Computed properties of Ag3Br2Cl2 (P-1)

The starting structure is a calculated one from the Open Quantum Materials Database.

Method
We optimised the atoms and lattice with plane-wave r2SCAN in our DFT code, keeping the symmetry. We then ran the hybrid HSE06 (VASP) on the result. For comparison we relaxed it with PBEsol (our DFT code) and the machine-learned potential MACE-MPA-0.

Computing times, on virtual CPUs of a shared AMD EPYC server
Method | k-points | One run
r2SCAN (our DFT code) | 10×6×6 | 2.6 min on 1 CPU
r2SCAN (VASP) | 10×6×6 | not given
PBEsol (our DFT code) | 10×6×6 | 1.7 min on 1 CPU
r2SCAN+SOC (our DFT code) | 10×6×6 | 2.6 min on 6 CPUs
mBEEF (VASP) | 10×6×6 | not given
HSE06 (VASP) | 10×6×6 | not given
MACE-MPA-0 | n/a | under 1 s on 1 CPU
One run is the wall time to compute the 7-atom cell from scratch, at fixed geometry with those k-points, plus any analysis of its bands, orbitals and charges, which differs between methods. HSE06 (VASP) takes its exact exchange from every second k-point along each axis.

The formation energy's elemental references include the Br2 molecule. HSE06 tends to make a metal's bands too wide and its moments too large, so a GGA is often nearer to measurement. The density of states is a broadened average over interpolated bands, and can be 20% or more from the value at the Fermi level itself.

Structure
The crystal is triclinic, P-1 (No. 2), with a = 4.040 Å, b = 6.565 Å, c = 6.730 Å, α = 100.1°, β = 94.9°, γ = 99.9°. Its sites are Cl 2i (0.361, 0.745, 0.115); Br 2i (0.136, 0.245, 0.370); Ag 1a (0, 0, 0), 2i (0.739, 0.506, 0.252).

Stability
At 0 K, PBEsol finds no imaginary vibration at the zone centre.

Properties
Property | r2SCAN | HSE06 | PBEsol | MACE-MPA-0
Formation energy (eV/atom) | −0.578 | n/a | −0.429 | −0.501
Volume per atom (Å³) | 24.55 | n/a | 23.51 | 26.98
Bulk modulus (GPa) | n/a | n/a | 29 | 17
Density of states at E_F (states/eV per atom) | 0.30 | 0.23 | 0.28 | n/a
Shear modulus (GPa) | n/a | n/a | 10 | 7
Debye temperature from elasticity (K) | n/a | n/a | 157 | 137
Highest phonon at Γ (cm⁻¹) | n/a | n/a | 224 | 218

It has no band gap in r2SCAN, and the states at the Fermi level are mainly Ag d, Br p and Cl p. It has none in HSE06 either. Local-orbital vdW-DF2 in the program SIESTA disagrees on the density of states at E_F, giving 0.86 states/eV per atom.